Tetragonal CuMo8 from first principles

CuMo8 was modelled from TiMo8 (I4/mmm) by replacing Ti by Cu.

How was it computed?
The geometry is from r2SCAN (500 eV cutoff) under symmetry constraints. Values from the hybrid HSE06 and PBEsol follow a separate relaxation.

Computing times, on virtual CPUs of a shared AMD EPYC server
Method | k-points | One run
r2SCAN | 10×10×10 | 1.8 min on 1 CPU
PBEsol | 10×10×10 | 63 s on 1 CPU
r2SCAN (second run) | 10×10×10 | 49 s on 1 CPU
HSE06 | 10×10×10 | 48 s on 16 CPUs
One run is the wall time to compute the 9-atom cell from scratch, at fixed geometry with those k-points, plus any analysis of its bands, orbitals and charges, which differs between methods.

HSE06 tends to make a metal's bands too wide and its moments too large, so a GGA is often nearer to measurement. The density of states is a broadened average over interpolated bands, and can be 20% or more from the value at the Fermi level itself.

What does the calculation predict?
Method | Formation energy (eV/atom) | Volume per atom (Å³) | Bulk modulus (GPa) | Density of states at E_F (states/eV per atom)
r2SCAN | 0.148 | 15.29 | 250 | 0.74
HSE06 | 0.186 | 15.11 | n/a | 0.59
PBEsol | 0.136 | 14.99 | 259 | 0.79

It has no band gap in r2SCAN, and the states at the Fermi level are mainly Mo d. It has none in HSE06 either.

What is known of its stability?
At 0 K, PBEsol finds no imaginary vibration at the zone centre. In r2SCAN it is unstable against its elements.

Where are the atoms?
The crystal is tetragonal (I4/mmm). Its primitive cell in JSON:
{"lattice_angstrom": [[0.0, 0.0, -3.1466], [4.676, -4.676, -1.5733], [-4.676, -4.676, 1.5733]], "species": ["Cu", "Mo", "Mo", "Mo", "Mo", "Mo", "Mo", "Mo", "Mo"], "fractional": [[0.0, 0.0, 0.0], [0.6672, 0.0, 0.3344], [0.3328, 0.0, 0.6656], [0.3328, 0.3344, 0.0], [0.6672, 0.6656, 0.0], [0.6702, 0.3298, 0.6702], [0.3298, 0.6702, 0.3298], [0.0, 0.6702, 0.6702], [0.0, 0.3298, 0.3298]]}